Bi4S3O3 (Cc)

This crystal was built from Bi2O3 (P31c) by replacing 50% of the O by S in an ordered pattern.

Method
PBEsol: plane-wave DFT (VASP), gave the structure
HSE06: hybrid DFT (VASP), at the PBEsol geometry
MACE-MPA-0: machine-learned potential, relaxed for itself

Computing times, on virtual CPUs of a shared Intel Xeon server
Method | k-points | One run
PBEsol (VASP) | 4×4×4 | 3.9 min on 8 CPUs
r2SCAN (VASP) | 4×4×4 | 7 min on 8 CPUs
MVS (VASP) | 4×4×4 | 5.4 min on 8 CPUs
DD-RSH-CAM (VASP) | 2×2×2 | 6.5 min on 16 CPUs
HSE06 (VASP) | 2×2×2 | 6.5 min on 16 CPUs
MACE-MPA-0 | n/a | under 1 s on 1 CPU
One run is the wall time to compute the 20-atom cell from scratch, at fixed geometry with those k-points, plus any analysis of its bands, orbitals and charges, which differs between methods. One run of DD-RSH-CAM (VASP) leaves out the run for its permittivity.

An atom moved by 2.1 Å as the cell relaxed, so its bonds may not be those that it was built with. The cell's proportions changed by 25% as it relaxed. A machine-learned potential finds that this structure, once disturbed, distorts and gains at least 51 meV per atom. Spin-orbit coupling is left out of the properties listed below, though the crystal holds Bi. The formation energy's elemental references include the S8 molecule.

Properties
Method | Band gap (eV) | Formation energy (eV/atom) | Volume per atom (Å³) | Harmonic-mean electron mass (m_e)
PBEsol | 1.17 | −0.736 | 23.34 | 1.136
HSE06 | 1.94 | n/a | n/a | n/a
MACE-MPA-0 | n/a | −0.780 | 25.26 | n/a

In PBEsol the gap is indirect; the valence edge is mainly S p.

Stability
At 0 K, MACE-MPA-0 finds almost no stiffness against one strain.

Structure
data_Bi4S3O3
_symmetry_space_group_name_H-M 'Cc'
_symmetry_Int_Tables_number 9
_cell_length_a 9.315
_cell_length_b 16.685
_cell_length_c 6.012
_cell_angle_alpha 90
_cell_angle_beta 92.19
_cell_angle_gamma 90
loop_
_atom_site_label
_atom_site_fract_x
_atom_site_fract_y
_atom_site_fract_z
O1 0.2781 0.1452 0.6017
S1 0.0409 0.4695 0.1815
S2 0.0305 0.2838 0.4549
S3 0.0291 0.1467 0.0012
O2 0.1813 0.0115 0.2465
O3 0.3458 0.5344 0.3616
Bi1 0.4918 0.183 0.5452
Bi2 0.2952 0.0791 0.938
Bi3 0.246 0.5647 0.0264
Bi4 0.0613 0.1028 0.436